Crystal record: Pd5Pt3 (I4/mmm)

This crystal was derived from Pt (Fm-3m) by replacing 62.5% of the Pt by Pd in an ordered pattern.

PBEsol: plane-wave DFT (VASP), gave the structure
PET-OMat-S: machine-learned potential, relaxed for itself

Computing times, on virtual CPUs of a shared server
Method | k-points | One run
PBEsol (VASP) | 8×8×8 | 3.2 min on 1 CPU
SCAN (VASP) | 8×8×8 | 6.3 min on 2 CPUs
PET-OMat-S | n/a | under 1 s on 1 CPU
One run is the wall time to compute the 8-atom cell from scratch, at fixed geometry with those k-points, plus any analysis of its bands, orbitals and charges, which differs between methods.

The density of states is a broadened average over interpolated bands, and can be 20% or more from the value at the Fermi level itself.

The crystal is tetragonal (I4/mmm). Its primitive cell in JSON:
{"lattice_angstrom": [[0.0, 3.8809, 3.8889], [3.8889, 0.0, 3.8889], [3.8889, 3.8809, 0.0]], "species": ["Pd", "Pd", "Pd", "Pd", "Pd", "Pt", "Pt", "Pt"], "fractional": [[0.0, 0.0, 0.0], [0.0, 0.0, 0.5], [0.0, 0.5, 0.0], [0.5, 0.0, 0.5], [0.5, 0.5, 0.5], [0.0, 0.5, 0.5], [0.5, 0.0, 0.0], [0.5, 0.5, 0.0]]}

Property | Method and value
Formation energy (eV/atom) | PBEsol gives −0.022, PET-OMat-S gives −0.045
Volume per atom (Å³) | PBEsol gives 14.67, PET-OMat-S gives 15.34
Bulk modulus (GPa) | PET-OMat-S gives 194
Density of states within 0.4 eV of E_F (states/eV per atom) | PBEsol gives 1.56

It has no band gap in PBEsol, and the states at the Fermi level are mainly Pd d and Pt d. The force field EAM disagrees on the bulk modulus, giving 256 GPa.

At 0 K, PET-OMat-S finds no imaginary vibration in a supercell of 64 atoms.